Relaxed structures: Co6PtNi5

In Co6PtNi5, every Pt atom was replaced by Cu or Pd. Each began in the structure of Co6PtNi5, and the atoms and the lattice relaxed within its symmetry.

Co6PtNi5 (Immm), spin-polarized, relaxed in PBEsol (VASP):
{"group": "Immm", "cell": {"a": 3.478, "b": 7.157, "c": 10.445}, "sites": [["Co", "4g", 0, 0.241, 0], ["Co", "8l", 0, 0.2541, 0.3306], ["Ni", "2b", 0, 0.5, 0.5], ["Ni", "4i", 0, 0, 0.1651], ["Ni", "4j", 0, 0.5, 0.1726], ["Pt", "2c", 0, 0, 0.5]]}

Co6CuNi5 (Immm), spin-polarized, relaxed in PBEsol (VASP):
{"group": "Immm", "cell": {"a": 3.43, "b": 7.109, "c": 10.303}, "sites": [["Co", "4g", 0, 0.2469, 0], ["Co", "8l", 0, 0.2514, 0.3329], ["Cu", "2c", 0, 0, 0.5], ["Ni", "2b", 0, 0.5, 0.5], ["Ni", "4i", 0, 0, 0.1676], ["Ni", "4j", 0, 0.5, 0.1694]]}

Co6PdNi5 (Immm), spin-polarized, relaxed in PBEsol (VASP):
{"group": "Immm", "cell": {"a": 3.462, "b": 7.168, "c": 10.426}, "sites": [["Co", "4g", 0, 0.2409, 0], ["Co", "8l", 0, 0.2541, 0.3309], ["Ni", "2b", 0, 0.5, 0.5], ["Ni", "4i", 0, 0, 0.166], ["Ni", "4j", 0, 0.5, 0.1724], ["Pd", "2c", 0, 0, 0.5]]}
